Crystal record: Ba2YTaO6 (C2/m)

This crystal was modelled from Ba2LaTaO6 (C2/m) by replacing La by Y.

We optimised the atoms and lattice with plane-wave HSE06 in our DFT code, keeping the symmetry. We then ran SCAN (VASP) on the result. For comparison we relaxed it with r2SCAN (our DFT code) and the machine-learned potential MACE-MPA-0.

Computing times, on virtual CPUs of a shared AMD EPYC server
Method | k-points | One run
HSE06 (our DFT code) | 5×5×5 | 86 s on 2 CPUs
HSE06 (VASP) | 3×3×3 | not given
r2SCAN (our DFT code) | 5×5×5 | 49 s on 1 CPU
SCAN (VASP) | 5×5×5 | not given
MGGAC (VASP) | 5×5×5 | not given
DD-RSH-CAM (VASP) | 3×3×3 | not given
HSE06+BSE (VASP) | 5×5×5 | not given
MACE-MPA-0 | n/a | under 1 s on 1 CPU
One run is the wall time to compute the 10-atom cell from scratch, at fixed geometry with those k-points, plus any analysis of its bands, orbitals and charges, which differs between methods. One run of DD-RSH-CAM (VASP) leaves out the run for its permittivity. Semilocal runs correct the energies, forces and stresses of HSE06 (VASP) for a coarse k-mesh, and a single run's time leaves them out. The time of a method with +BSE in its name includes its semilocal bands and screening, but not the run whose gap it borrows.

data_Ba2YTaO6
_symmetry_space_group_name_H-M 'C2/m'
_symmetry_Int_Tables_number 12
_cell_length_a 10.321
_cell_length_b 5.961
_cell_length_c 5.978
_cell_angle_alpha 90
_cell_angle_beta 125.33
_cell_angle_gamma 90
loop_
_atom_site_label
_atom_site_fract_x
_atom_site_fract_y
_atom_site_fract_z
O1 0.2648 0 0.2273
O2 0.0193 0.2641 0.2845
Ba1 0.2497 0 0.7485
Y1 0 0 0
Ta1 0 0.5 0.5

Property | Method and value
Band gap (eV) | HSE06 gives 5.11, r2SCAN gives 4.09, SCAN gives 4.07
Formation energy (eV/atom) | HSE06 gives −3.295, r2SCAN gives −3.481, MACE-MPA-0 gives −3.315
Volume per atom (Å³) | HSE06 gives 15.00, r2SCAN gives 15.09, MACE-MPA-0 gives 15.56
Harmonic-mean electron mass (m_e) | SCAN gives 0.655
Highest TO phonon at Γ (cm⁻¹) | MACE-MPA-0 gives 770

In HSE06 the gap is nearly direct; the conduction edge is mainly Ta d and Y d. Excitons were added by the Bethe-Salpeter equation (HSE06+BSE, in VASP), on r2SCAN bands moved rigidly to the gap of HSE06. In tests, such excitons' binding energies lay 10 to 90% above those of published calculations. The ions are held still. In a polar crystal their screening weakens the real binding, at times severalfold if it is well under 1 eV. The equation's k-mesh and limited bands can put its refractive index 5% off, or 10% near the absorption edge. HSE06's gap is often 1 to 3 eV too narrow in a wide-gap crystal, and about 1 eV in a thin film, which puts the excitons too low by as much, and an index up to 15% too high. In HSE06+BSE, the lowest direct exciton's binding energy is 0.78 eV and the mean refractive index at 589 nm is 2.13. The binding energy counts from the smallest direct gap, and that exciton is dark or weak.

A sample of this composition has been made, with a cell that fits Fm-3m (Oliveira et al., 2019).

At 0 K, PBEsol in our DFT code finds it unstable against strain.